Computed properties of PtRhNiAl3 (P3m1)

PtRhNiAl3 was modelled from IrRhNiAl3 (P3m1; itself made from NiAl by substitution) by replacing Ir by Pt.

PBEsol: plane-wave DFT (VASP), gave the structure
SevenNet-0: machine-learned potential, relaxed for itself

Computing times, on virtual CPUs of a shared server
Method | k-points | One run
PBEsol (VASP) | 10×10×7 | 99 s on 1 CPU
LAK (VASP) | 10×10×7 | 2.8 min on 4 CPUs
SevenNet-0 | n/a | under 1 s on 1 CPU
One run is the wall time to compute the 6-atom cell from scratch, at fixed geometry with those k-points, plus any analysis of its bands, orbitals and charges, which differs between methods.

The properties listed below are for a state with no moment on Ni. The plasma energy is the unscreened one, from the bands' slopes on the Fermi surface, which was sampled on a fine grid of its own, and not on the k-mesh. It is not the plasmon's energy, which is shifted by transitions between bands. Among metals that have been measured, Drude fits to optical data mostly come within 10% of such values for simple and noble metals. They are up to about 40% lower for transition metals and their compounds, and lower still for strongly correlated ones. The mean over directions is a root mean square. Spin-orbit coupling can matter with Pt: in tests on metals with 5d elements, it lowered the plasma energy by 5% typically and 17% at most. The product ρλ of resistivity and mean free path follows from the Fermi surface alone, which was sampled on a fine grid of its own, and not on the k-mesh. It assumes one mean free path λ for all electrons, and gives neither ρ nor λ by itself. The smaller it is, the less resistivity a thin film's or wire's surfaces add. As a guide to real films it is rough: among metals that have been measured, fits to resistivity against thickness match it for some, and are larger for most, at times tenfold. The mean over directions is a harmonic one. Spin-orbit coupling can matter with Pt: in tests on W and Pt, it raised ρλ by 10 to 25%.

The crystal is trigonal (P3m1). Its primitive cell in JSON:
{"lattice_angstrom": [[4.1967, 0.0, 0.0], [-2.0983, 3.6344, 0.0], [0.0, 0.0, 5.175]], "species": ["Al", "Al", "Al", "Ni", "Rh", "Pt"], "fractional": [[0.6667, 0.3333, 0.8456], [0.3333, 0.6667, 0.1595], [0.0, 0.0, 0.4919], [0.0, 0.0, 0.0053], [0.6667, 0.3333, 0.3316], [0.3333, 0.6667, 0.6661]]}

Property | PBEsol | SevenNet-0
Formation energy (eV/atom) | −0.887 | −0.916
Volume per atom (Å³) | 13.16 | 13.55
Drude plasma energy (mean over directions), in eV | 6.20 | n/a
Resistivity times mean free path, ρλ (mean over directions), in 10⁻¹⁶ Ω m² | 8.71 | n/a

It has no band gap in PBEsol.

At 0 K, SevenNet-0 finds almost no stiffness against one strain.